Crystal record: KNaZnTe2 (I-4m2)

This crystal was derived from KNaHgTe2 (I-4m2) by replacing Hg by Zn.

We optimised the atoms and lattice with plane-wave HSE06 in VASP, keeping the symmetry. We then ran G0W0@r2SCAN (VASP) on the result. For comparison we relaxed it with r2SCAN (VASP).

Computing times, on virtual CPUs of a shared Intel Xeon server
Method | k-points | One run
HSE06 (VASP) | 5×5×5 | not given
r2SCAN (VASP) | 5×5×5 | not given
MS2 (GPAW) | 5×5×5 | 4.3 min on 4 CPUs
HSE12 (VASP) | 3×3×3 | not given
G0W0@r2SCAN (VASP) | 3×3×3 | not given
evGW0@r2SCAN (VASP) | 2×2×2 | not given
One run is the wall time to compute the 5-atom cell from scratch, at fixed geometry with those k-points, plus any analysis of its bands, orbitals and charges, which differs between methods. Semilocal runs correct the energies, forces and stresses of HSE06 (VASP) for a coarse k-mesh, and a single run's time leaves them out.

The G0W0@r2SCAN gap is rough, as its basis and k-mesh aren't fully converged. Spin-orbit coupling is left out of the properties listed below, though the crystal holds Te.

data_KNaZnTe2
_symmetry_space_group_name_H-M 'I-4m2'
_symmetry_Int_Tables_number 119
_cell_length_a 4.591
_cell_length_b 4.591
_cell_length_c 15.149
_cell_angle_alpha 90
_cell_angle_beta 90
_cell_angle_gamma 90
loop_
_atom_site_label
_atom_site_fract_x
_atom_site_fract_y
_atom_site_fract_z
Na1 0.5 0 0.25
K1 0 0 0
Te1 0 0 0.362
Zn1 0 0.5 0.25

Band gap (eV): HSE06 gives 1.80, G0W0@r2SCAN gives 2.22, r2SCAN gives 1.52
Formation energy (eV/atom): HSE06 gives −0.838, r2SCAN gives −0.876
Volume per atom (Å³): HSE06 gives 31.94, r2SCAN gives 31.47
Harmonic-mean electron mass (m_e): r2SCAN gives 0.188
Harmonic-mean hole mass (m_e): r2SCAN gives 0.64

In HSE06 the gap is indirect; the conduction edge is mainly Zn s and Te s. The self-consistent evGW0@r2SCAN in the program VASP gives a band gap of 2.21 eV. LDA in the program GPAW disagrees on the volume per atom, giving 28.57 Å³. All-electron WC in the program Elk disagrees on the band gap, giving 0.95 eV.

At 0 K, PBEsol in the program VASP finds no imaginary vibration at the zone centre.